HfNiGe2 (Pmc21)

The starting structure is that of NiSi (Pnma), with Si replaced by Ge and half of the Ni replaced by Hf in one ordered arrangement.

The geometry is from PBE (GPAW, 600 eV cutoff) under symmetry constraints.

Computing times, on virtual CPUs of a shared server
Method | k-points | One run
PBE (GPAW) | 13×6×6 | 3.9 min on 8 CPUs
r2SCAN (VASP) | 13×6×6 | not given
One run is the wall time to compute the 8-atom cell from scratch, at fixed geometry with those k-points, plus any analysis of its bands, orbitals and charges, which differs between methods.

The density of states is a broadened average over interpolated bands, and can be 20% or more from the value at the Fermi level itself. The properties listed below are for a state with no moment on Ni. The k-mesh alone can make changes of about 3% in the density of states, so its trend here is hardly resolved.

The crystal is orthorhombic, Pmc21 (No. 26), with a = 3.128 Å, b = 6.739 Å, c = 6.286 Å. Its sites are Ni 2a (0, 0.066, 0.506); Ge 2a (0, 0.258, 0.182), 2b (1/2, 0.156, 0.812); Hf 2b (1/2, 0.437, 0.500).

At 0 K, local-orbital PBE in the program CP2K finds no imaginary vibration at the zone centre.

Method | Formation energy (eV/atom) | Volume per atom (Å³) | Density of states at E_F (states/eV per atom)
PBE | −0.301 | 16.56 | 0.55

It has no band gap in PBE, and the states at the Fermi level are mainly Ni d and Hf d. The machine-learned potential SevenNet-l3i5 has no result, as it relaxes the parent to another structure.